Relaxed structures: CuAgBr2

Films of CuAgBr2 with (11-20) faces were cut to different thicknesses. Each has the bulk's composition, and bare surfaces. Indices refer to the conventional cell of the ordered crystal (R3m). The in-plane lattice was held at the bulk's, and all atoms relaxed.

The (11-20) surface of CuAgBr2 (R3m), 4.1 Å film, relaxed in PBEsol (GPAW):
8
Lattice="7.4006 0 0 -2.2347 6.6799 0 0 0 15.0334" pbc="T T F"
Br 1.025 4.243 6.17
Br 6.113 0.985 6.497
Cu -0.867 3.244 7.13
Ag 1.652 6.558 7.252
Ag 2.769 3.218 7.781
Cu -1.984 6.584 7.903
Br 4.995 4.325 8.536
Br 2.142 0.903 8.863

The (11-20) surface of CuAgBr2 (R3m), 8.1 Å film, relaxed in PBEsol (GPAW):
16
Lattice="7.4006 0 0 -2.2347 6.6799 0 0 0 19.1001" pbc="T T F"
Br 0.87 4.174 6.097
Br 6.358 0.929 6.758
Ag 2.03 6.217 7.164
Cu -0.669 3.144 7.603
Ag 2.241 3.533 8.227
Br 2.327 0.855 8.513
Br 4.885 4.369 8.495
Cu 0.04 0.158 8.867
Cu -1.078 3.498 10.233
Br 6.002 1.029 10.605
Br 1.209 4.195 10.587
Ag 3.358 0.193 10.873
Cu -1.787 6.484 11.497
Ag 3.147 2.877 11.936
Br 5.241 4.269 12.342
Br 1.987 0.834 13.003
